Relaxed structures: Ti2VMoN2

A uniaxial stress strained Ti2VMoN2 along [001]. Positive strain is tensile. Indices refer to the conventional cell of the ordered crystal (Imm2). On the tetragonal axes of the simpler crystal in which V and Mo aren't told apart, [001] is of the type <001>. The atoms and the rest of the lattice relaxed, so that the only stress is the imposed one.

Ti2VMoN2 (Imm2), relaxed in optPBE-vdW (VASP):
{"group": "Imm2", "cell": {"a": 4.065, "b": 4.26, "c": 8.398}, "sites": [["Mo", "2b", 0, 0.5, 0.5041], ["N", "2a", 0, 0, 0.5016], ["N", "2b", 0, 0.5, 0.7521], ["Ti", "2a", 0, 0, 0.26], ["Ti", "2a", 0, 0, 0.7478], ["V", "2b", 0, 0.5, 0.9844]]}

Ti2VMoN2 (Imm2), relaxed in r2SCAN+rVV10 (our DFT code):
{"group": "Imm2", "cell": {"a": 4.02, "b": 4.238, "c": 8.309}, "sites": [["Mo", "2b", 0, 0.5, 0.5025], ["N", "2a", 0, 0, 0.5021], ["N", "2b", 0, 0.5, 0.7518], ["Ti", "2a", 0, 0, 0.2602], ["Ti", "2a", 0, 0, 0.7489], ["V", "2b", 0, 0.5, 0.9845]]}

Ti2VMoN2 (Imm2), -1% uniaxial strain along [001], relaxed in r2SCAN (our DFT code):
{"group": "Imm2", "cell": {"a": 4.035, "b": 4.256, "c": 8.261}, "sites": [["Mo", "2b", 0, 0.5, 0.5017], ["N", "2a", 0, 0, 0.5022], ["N", "2b", 0, 0.5, 0.7517], ["Ti", "2a", 0, 0, 0.2596], ["Ti", "2a", 0, 0, 0.7499], ["V", "2b", 0, 0.5, 0.9849]]}

Ti2VMoN2 (Imm2), -1% uniaxial strain along [001], relaxed in PBEsol (our DFT code):
{"group": "Imm2", "cell": {"a": 4.025, "b": 4.199, "c": 8.248}, "sites": [["Mo", "2b", 0, 0.5, 0.5057], ["N", "2a", 0, 0, 0.5011], ["N", "2b", 0, 0.5, 0.7527], ["Ti", "2a", 0, 0, 0.259], ["Ti", "2a", 0, 0, 0.7471], ["V", "2b", 0, 0.5, 0.9843]]}

Ti2VMoN2 (Imm2), -1% uniaxial strain along [001], relaxed in optPBE-vdW (VASP):
{"group": "Imm2", "cell": {"a": 4.074, "b": 4.27, "c": 8.314}, "sites": [["Mo", "2b", 0, 0.5, 0.5023], ["N", "2a", 0, 0, 0.5018], ["N", "2b", 0, 0.5, 0.7521], ["Ti", "2a", 0, 0, 0.2582], ["Ti", "2a", 0, 0, 0.7497], ["V", "2b", 0, 0.5, 0.9859]]}

Ti2VMoN2 (Imm2), -1% uniaxial strain along [001], relaxed in r2SCAN+rVV10 (our DFT code):
{"group": "Imm2", "cell": {"a": 4.03, "b": 4.249, "c": 8.226}, "sites": [["Mo", "2b", 0, 0.5, 0.5009], ["N", "2a", 0, 0, 0.5023], ["N", "2b", 0, 0.5, 0.7517], ["Ti", "2a", 0, 0, 0.2585], ["Ti", "2a", 0, 0, 0.7507], ["V", "2b", 0, 0.5, 0.9858]]}

Ti2VMoN2 (Imm2), -1% uniaxial strain along [001], relaxed in HSE06 (our DFT code):
{"group": "Imm2", "cell": {"a": 4.006, "b": 4.241, "c": 8.204}, "sites": [["Mo", "2b", 0, 0.5, 0.5019], ["N", "2a", 0, 0, 0.5013], ["N", "2b", 0, 0.5, 0.7528], ["Ti", "2a", 0, 0, 0.2608], ["Ti", "2a", 0, 0, 0.7491], ["V", "2b", 0, 0.5, 0.9842]]}

Ti2VMoN2 (Imm2), -2% uniaxial strain along [001], relaxed in r2SCAN (our DFT code):
{"group": "Imm2", "cell": {"a": 4.047, "b": 4.267, "c": 8.177}, "sites": [["Mo", "2b", 0, 0.5, 0.5001], ["N", "2a", 0, 0, 0.5024], ["N", "2b", 0, 0.5, 0.7517], ["Ti", "2a", 0, 0, 0.2578], ["Ti", "2a", 0, 0, 0.7517], ["V", "2b", 0, 0.5, 0.9863]]}

Ti2VMoN2 (Imm2), -2% uniaxial strain along [001], relaxed in PBEsol (our DFT code):
{"group": "Imm2", "cell": {"a": 4.034, "b": 4.21, "c": 8.165}, "sites": [["Mo", "2b", 0, 0.5, 0.5039], ["N", "2a", 0, 0, 0.5013], ["N", "2b", 0, 0.5, 0.7527], ["Ti", "2a", 0, 0, 0.2572], ["Ti", "2a", 0, 0, 0.7491], ["V", "2b", 0, 0.5, 0.9859]]}

Ti2VMoN2 (Imm2), -2% uniaxial strain along [001], relaxed in optPBE-vdW (VASP):
{"group": "Imm2", "cell": {"a": 4.085, "b": 4.281, "c": 8.23}, "sites": [["Mo", "2b", 0, 0.5, 0.5006], ["N", "2a", 0, 0, 0.5019], ["N", "2b", 0, 0.5, 0.7521], ["Ti", "2a", 0, 0, 0.2564], ["Ti", "2a", 0, 0, 0.7516], ["V", "2b", 0, 0.5, 0.9874]]}

Ti2VMoN2 (Imm2), -2% uniaxial strain along [001], relaxed in r2SCAN+rVV10 (our DFT code):
{"group": "Imm2", "cell": {"a": 4.042, "b": 4.259, "c": 8.143}, "sites": [["Mo", "2b", 0, 0.5, 0.4994], ["N", "2a", 0, 0, 0.5023], ["N", "2b", 0, 0.5, 0.7518], ["Ti", "2a", 0, 0, 0.2567], ["Ti", "2a", 0, 0, 0.7524], ["V", "2b", 0, 0.5, 0.9873]]}

Ti2VMoN2 (Imm2), -2% uniaxial strain along [001], relaxed in HSE06 (our DFT code):
{"group": "Imm2", "cell": {"a": 4.017, "b": 4.253, "c": 8.121}, "sites": [["Mo", "2b", 0, 0.5, 0.5003], ["N", "2a", 0, 0, 0.5015], ["N", "2b", 0, 0.5, 0.7528], ["Ti", "2a", 0, 0, 0.2591], ["Ti", "2a", 0, 0, 0.7509], ["V", "2b", 0, 0.5, 0.9855]]}

Ti2VMoN2 (Imm2), -3% uniaxial strain along [001], relaxed in r2SCAN (our DFT code):
{"group": "Imm2", "cell": {"a": 4.06, "b": 4.278, "c": 8.094}, "sites": [["Mo", "2b", 0, 0.5, 0.4985], ["N", "2a", 0, 0, 0.5024], ["N", "2b", 0, 0.5, 0.7519], ["Ti", "2a", 0, 0, 0.2558], ["Ti", "2a", 0, 0, 0.7534], ["V", "2b", 0, 0.5, 0.9879]]}

Ti2VMoN2 (Imm2), -3% uniaxial strain along [001], relaxed in PBEsol (our DFT code):
{"group": "Imm2", "cell": {"a": 4.045, "b": 4.22, "c": 8.082}, "sites": [["Mo", "2b", 0, 0.5, 0.5021], ["N", "2a", 0, 0, 0.5013], ["N", "2b", 0, 0.5, 0.7527], ["Ti", "2a", 0, 0, 0.2553], ["Ti", "2a", 0, 0, 0.751], ["V", "2b", 0, 0.5, 0.9875]]}

Ti2VMoN2 (Imm2), -3% uniaxial strain along [001], relaxed in optPBE-vdW (VASP):
{"group": "Imm2", "cell": {"a": 4.098, "b": 4.291, "c": 8.146}, "sites": [["Mo", "2b", 0, 0.5, 0.4989], ["N", "2a", 0, 0, 0.502], ["N", "2b", 0, 0.5, 0.7522], ["Ti", "2a", 0, 0, 0.2544], ["Ti", "2a", 0, 0, 0.7534], ["V", "2b", 0, 0.5, 0.9891]]}

Ti2VMoN2 (Imm2), -3% uniaxial strain along [001], relaxed in r2SCAN+rVV10 (our DFT code):
{"group": "Imm2", "cell": {"a": 4.056, "b": 4.269, "c": 8.06}, "sites": [["Mo", "2b", 0, 0.5, 0.4978], ["N", "2a", 0, 0, 0.5023], ["N", "2b", 0, 0.5, 0.7521], ["Ti", "2a", 0, 0, 0.2546], ["Ti", "2a", 0, 0, 0.7542], ["V", "2b", 0, 0.5, 0.989]]}

Ti2VMoN2 (Imm2), -3% uniaxial strain along [001], relaxed in HSE06 (our DFT code):
{"group": "Imm2", "cell": {"a": 4.029, "b": 4.264, "c": 8.038}, "sites": [["Mo", "2b", 0, 0.5, 0.4989], ["N", "2a", 0, 0, 0.5015], ["N", "2b", 0, 0.5, 0.7529], ["Ti", "2a", 0, 0, 0.2572], ["Ti", "2a", 0, 0, 0.7526], ["V", "2b", 0, 0.5, 0.9868]]}

Ti2VMoN2 (Imm2), -3% uniaxial strain along [001], other dimensions held, relaxed in r2SCAN (our DFT code):
{"group": "Imm2", "cell": {"a": 4.025, "b": 4.245, "c": 8.094}, "sites": [["Mo", "2b", 0, 0.5, 0.4982], ["N", "2a", 0, 0, 0.5025], ["N", "2b", 0, 0.5, 0.7517], ["Ti", "2a", 0, 0, 0.2555], ["Ti", "2a", 0, 0, 0.7536], ["V", "2b", 0, 0.5, 0.9884]]}

Ti2VMoN2 (Imm2), -3% uniaxial strain along [001], other dimensions held, relaxed in PBEsol (our DFT code):
{"group": "Imm2", "cell": {"a": 4.017, "b": 4.188, "c": 8.082}, "sites": [["Mo", "2b", 0, 0.5, 0.502], ["N", "2a", 0, 0, 0.5013], ["N", "2b", 0, 0.5, 0.7527], ["Ti", "2a", 0, 0, 0.2551], ["Ti", "2a", 0, 0, 0.751], ["V", "2b", 0, 0.5, 0.9879]]}

Ti2VMoN2 (Imm2), -3% uniaxial strain along [001], other dimensions held, relaxed in optPBE-vdW (VASP):
{"group": "Imm2", "cell": {"a": 4.065, "b": 4.259, "c": 8.146}, "sites": [["Mo", "2b", 0, 0.5, 0.4985], ["N", "2a", 0, 0, 0.5021], ["N", "2b", 0, 0.5, 0.752], ["Ti", "2a", 0, 0, 0.2541], ["Ti", "2a", 0, 0, 0.7536], ["V", "2b", 0, 0.5, 0.9896]]}

Ti2VMoN2 (Imm2), -3% uniaxial strain along [001], other dimensions held, relaxed in r2SCAN+rVV10 (our DFT code):
{"group": "Imm2", "cell": {"a": 4.019, "b": 4.238, "c": 8.06}, "sites": [["Mo", "2b", 0, 0.5, 0.4975], ["N", "2a", 0, 0, 0.5025], ["N", "2b", 0, 0.5, 0.7518], ["Ti", "2a", 0, 0, 0.2543], ["Ti", "2a", 0, 0, 0.7544], ["V", "2b", 0, 0.5, 0.9894]]}

Ti2VMoN2 (Imm2), -3% uniaxial strain along [001], other dimensions held, relaxed in HSE06 (our DFT code):
{"group": "Imm2", "cell": {"a": 3.998, "b": 4.228, "c": 8.038}, "sites": [["Mo", "2b", 0, 0.5, 0.4985], ["N", "2a", 0, 0, 0.5016], ["N", "2b", 0, 0.5, 0.7526], ["Ti", "2a", 0, 0, 0.2568], ["Ti", "2a", 0, 0, 0.7529], ["V", "2b", 0, 0.5, 0.9875]]}
